Relaxed structures: PbGeBi2

In PbGeBi2, every Ge atom was replaced by Si or Sn. Each began in the structure of PbGeBi2, and the atoms and the lattice relaxed within its symmetry.

PbGeBi2 (P3m1), unstable to distortion according to a learned potential, relaxed in PBE (VASP):
{"group": "P3m1", "cell": {"a": 4.827, "c": 6.983}, "sites": [["Bi", "1a", 0, 0, 0.836], ["Bi", "1c", "2/3", "1/3", 0.5155], ["Ge", "1a", 0, 0, 0.3615], ["Pb", "1c", "2/3", "1/3", 0.0469]]}

PbSiBi2 (P3m1), unstable to distortion according to a learned potential, relaxed in PBE (VASP):
{"group": "P3m1", "cell": {"a": 3.847, "c": 9.34}, "sites": [["Bi", "1a", 0, 0, 0.8205], ["Bi", "1c", "2/3", "1/3", 0.5086], ["Pb", "1c", "2/3", "1/3", 0.1023], ["Si", "1a", 0, 0, 0.3286]]}

PbSnBi2 (P3m1), held on the lattice of PbGeBi2, relaxed in PBE (VASP):
{"group": "P3m1", "cell": {"a": 4.676, "c": 7.294}, "sites": [["Bi", "1a", 0, 0, 0.8288], ["Bi", "1c", "2/3", "1/3", 0.5438], ["Pb", "1c", "2/3", "1/3", 0.0568], ["Sn", "1a", 0, 0, 0.3306]]}
